Relaxed structures: CaAuAs

The amount of La in CaAuAs was varied, by putting it in place of one Ca atom in cells of 24 and 12 atoms. In each cell the atoms and the lattice relaxed.

La substituting for Ca in CaAuAs (P63/mmc), 12.5% La, spin-polarized, relaxed in r2SCAN (VASP):
{"group": "P-3m1", "cell": {"a": 8.854, "c": 8.011}, "sites": [["As", "2d", "1/3", "2/3", 0.2447], ["As", "6i", 0.1668, 0.3336, 0.7476], ["Au", "2d", "1/3", "2/3", 0.745], ["Au", "6i", 0.1677, 0.3354, 0.2461], ["Ca", "1a", 0, 0, 0], ["Ca", "3e", 0, 0.5, 0], ["Ca", "3f", 0, 0.5, 0.5], ["La", "1b", 0, 0, 0.5]]}

La substituting for Ca in CaAuAs (P63/mmc), 12.5% La, spin-polarized, relaxed in PBEsol (VASP):
{"group": "P-3m1", "cell": {"a": 8.797, "c": 7.876}, "sites": [["As", "2d", "1/3", "2/3", 0.2456], ["As", "6i", 0.1668, 0.3336, 0.7463], ["Au", "2d", "1/3", "2/3", 0.7453], ["Au", "6i", 0.1675, 0.3351, 0.2449], ["Ca", "1a", 0, 0, 0], ["Ca", "3e", 0, 0.5, 0], ["Ca", "3f", 0, 0.5, 0.5], ["La", "1b", 0, 0, 0.5]]}

La substituting for Ca in CaAuAs (P63/mmc), 25% La, relaxed in r2SCAN (VASP):
12
Lattice="2.2073 0 3.8232 -4.4147 0 0 0 -16.2471 0" pbc="T T T"
Ca 0 -16.165 0
Ca 0 -12.185 0
Ca 0 -8.206 0
La 0 -4.062 0
Au -2.207 -14.188 1.274
As -2.207 -10.196 1.274
Au -2.207 -6.043 1.274
As -2.207 -1.884 1.274
As 0 -14.174 2.549
Au 0 -10.182 2.549
As 0 -6.239 2.549
Au 0 -2.08 2.549

La substituting for Ca in CaAuAs (P63/mmc), 25% La, relaxed in PBEsol (VASP):
12
Lattice="2.1955 0 3.8027 -4.391 0 0 0 -15.9336 0" pbc="T T T"
Ca 0 -15.868 0
Ca 0 -11.95 0
Ca 0 -8.032 0
La 0 -3.983 0
Au -2.195 -13.913 1.268
As -2.195 -9.987 1.268
Au -2.195 -5.947 1.268
As -2.195 -1.881 1.268
As 0 -13.914 2.535
Au 0 -9.987 2.535
As 0 -6.086 2.535
Au 0 -2.02 2.535
